Relaxed structures: MgCo6Ge6

In MgCo6Ge6, every Ge atom was replaced by Si or Sn. Each began in the structure of MgCo6Ge6, and the atoms and the lattice relaxed within its symmetry.

MgCo6Si6 (P6/mmm), unstable to distortion according to a learned potential, relaxed in r2SCAN (VASP):
{"group": "P6/mmm", "cell": {"a": 4.859, "c": 7.381}, "sites": [["Co", "6i", 0, 0.5, 0.25], ["Mg", "1a", 0, 0, 0], ["Si", "2c", "1/3", "2/3", 0], ["Si", "2d", "1/3", "2/3", 0.5], ["Si", "2e", 0, 0, 0.3418]]}

MgCo6Sn6 (P6/mmm), relaxed in r2SCAN (VASP):
{"group": "P6/mmm", "cell": {"a": 5.325, "c": 8.364}, "sites": [["Co", "6i", 0, 0.5, 0.2486], ["Mg", "1a", 0, 0, 0], ["Sn", "2c", "1/3", "2/3", 0], ["Sn", "2d", "1/3", "2/3", 0.5], ["Sn", "2e", 0, 0, 0.3268]]}

MgCo6Si6 (P6/mmm), held on the lattice of MgCo6Ge6, relaxed in r2SCAN (VASP):
{"group": "P6/mmm", "cell": {"a": 5.018, "c": 7.608}, "sites": [["Co", "6i", 0, 0.5, 0.2513], ["Mg", "1a", 0, 0, 0], ["Si", "2c", "1/3", "2/3", 0], ["Si", "2d", "1/3", "2/3", 0.5], ["Si", "2e", 0, 0, 0.3422]]}
